Relaxed structures: Al3C

In Al3C, every Al atom was replaced by Zn, Ga or Sn. Each began in the structure of Al3C, and the atoms and the lattice relaxed within its symmetry.

Al3C (R-3m), relaxed in PBEsol (our DFT code):
{"group": "R-3m", "cell": {"a": 3.056, "c": 19.836}, "sites": [["Al", "3a", 0, 0, 0], ["Al", "6c", 0, 0, 0.2193], ["C", "3b", 0, 0, 0.5]]}

Al3C (R-3m), relaxed in AM05 (VASP):
{"group": "R-3m", "cell": {"a": 3.05, "c": 19.841}, "sites": [["Al", "3a", 0, 0, 0], ["Al", "6c", 0, 0, 0.2193], ["C", "3b", 0, 0, 0.5]]}

Al3C (R-3m), relaxed in BEEF-vdW (VASP):
{"group": "R-3m", "cell": {"a": 3.066, "c": 19.87}, "sites": [["Al", "3a", 0, 0, 0], ["Al", "6c", 0, 0, 0.2195], ["C", "3b", 0, 0, 0.5]]}

Zn3C (R-3m), unstable to distortion according to a learned potential, relaxed in BEEF-vdW (VASP):
{"group": "R-3m", "cell": {"a": 3.326, "c": 18.657}, "sites": [["C", "3b", 0, 0, 0.5], ["Zn", "3a", 0, 0, 0], ["Zn", "6c", 0, 0, 0.219]]}

Zn3C (R-3m), unstable to distortion according to a learned potential, relaxed in r2SCAN (our DFT code):
{"group": "R-3m", "cell": {"a": 3.222, "c": 18.188}, "sites": [["C", "3b", 0, 0, 0.5], ["Zn", "3a", 0, 0, 0], ["Zn", "6c", 0, 0, 0.2217]]}

Ga3C (R-3m), relaxed in BEEF-vdW (VASP):
{"group": "R-3m", "cell": {"a": 3.255, "c": 19.955}, "sites": [["C", "3b", 0, 0, 0.5], ["Ga", "3a", 0, 0, 0], ["Ga", "6c", 0, 0, 0.2212]]}

Ga3C (R-3m), relaxed in r2SCAN (our DFT code):
{"group": "R-3m", "cell": {"a": 3.194, "c": 19.351}, "sites": [["C", "3b", 0, 0, 0.5], ["Ga", "3a", 0, 0, 0], ["Ga", "6c", 0, 0, 0.2226]]}

Sn3C (R-3m), relaxed in PBEsol (our DFT code):
{"group": "R-3m", "cell": {"a": 3.384, "c": 24.927}, "sites": [["C", "3b", 0, 0, 0.5], ["Sn", "3a", 0, 0, 0], ["Sn", "6c", 0, 0, 0.2213]]}

Sn3C (R-3m), relaxed in AM05 (VASP):
{"group": "R-3m", "cell": {"a": 3.376, "c": 24.941}, "sites": [["C", "3b", 0, 0, 0.5], ["Sn", "3a", 0, 0, 0], ["Sn", "6c", 0, 0, 0.2213]]}

Sn3C (R-3m), relaxed in BEEF-vdW (VASP):
{"group": "R-3m", "cell": {"a": 3.457, "c": 25.767}, "sites": [["C", "3b", 0, 0, 0.5], ["Sn", "3a", 0, 0, 0], ["Sn", "6c", 0, 0, 0.2201]]}

Sn3C (R-3m), relaxed in r2SCAN (our DFT code):
{"group": "R-3m", "cell": {"a": 3.397, "c": 25.476}, "sites": [["C", "3b", 0, 0, 0.5], ["Sn", "3a", 0, 0, 0], ["Sn", "6c", 0, 0, 0.2202]]}

Ga3C (R-3m), held on the lattice of Al3C, relaxed in PBEsol (our DFT code):
{"group": "R-3m", "cell": {"a": 3.056, "c": 19.836}, "sites": [["C", "3b", 0, 0, 0.5], ["Ga", "3a", 0, 0, 0], ["Ga", "6c", 0, 0, 0.2236]]}

Ga3C (R-3m), held on the lattice of Al3C, relaxed in BEEF-vdW (VASP):
{"group": "R-3m", "cell": {"a": 3.066, "c": 19.87}, "sites": [["C", "3b", 0, 0, 0.5], ["Ga", "3a", 0, 0, 0], ["Ga", "6c", 0, 0, 0.2239]]}

Ga3C (R-3m), held on the lattice of Al3C, relaxed in r2SCAN (our DFT code):
{"group": "R-3m", "cell": {"a": 3.047, "c": 19.904}, "sites": [["C", "3b", 0, 0, 0.5], ["Ga", "3a", 0, 0, 0], ["Ga", "6c", 0, 0, 0.2232]]}
